Relaxed structures: Ti4Co7Ge6

In Ti4Co7Ge6, every Ge atom was replaced by Al or Si. Each began in the structure of Ti4Co7Ge6, and the atoms and the lattice relaxed within its symmetry.

Ti4Co7Si6 (Im-3m), held on the lattice of Ti4Co7Ge6, relaxed in PBEsol (GPAW):
{"group": "Im-3m", "cell": {"a": 7.57}, "sites": [["Co", "2a", 0, 0, 0], ["Co", "12d", 0, 0.25, 0.5], ["Si", "12e", 0, 0, 0.3188], ["Ti", "8c", 0.25, 0.25, 0.25]]}
